Relaxed structures: LiVO2

In LiVO2, every V atom was replaced by Fe, Ni or Rh. Each began in the structure of LiVO2, and the atoms and the lattice relaxed within its symmetry.

LiFeO2 (I41/amd), spin-polarized, relaxed in PBE (VASP):
{"group": "I4_1/amd", "origin": 2, "cell": {"a": 5.877, "c": 8.555}, "sites": [["Fe", "8c", 0, 0, 0], ["Li", "8d", 0, 0, 0.5], ["O", "16h", 0, 0.0139, 0.7572]]}

LiNiO2 (I41/amd), spin-polarized, relaxed in PBE (VASP):
{"group": "I4_1/amd", "origin": 2, "cell": {"a": 5.656, "c": 8.616}, "sites": [["Li", "8d", 0, 0, 0.5], ["Ni", "8c", 0, 0, 0], ["O", "16h", 0, 0.0223, 0.7522]]}

LiRhO2 (Fd-3m), relaxed in PBE (VASP):
{"group": "Fd-3m", "origin": 2, "cell": {"a": 8.567}, "sites": [["Li", "16d", 0, 0, 0.5], ["O", "32e", 0.0079, 0.0079, 0.2421], ["Rh", "16c", 0, 0, 0]]}
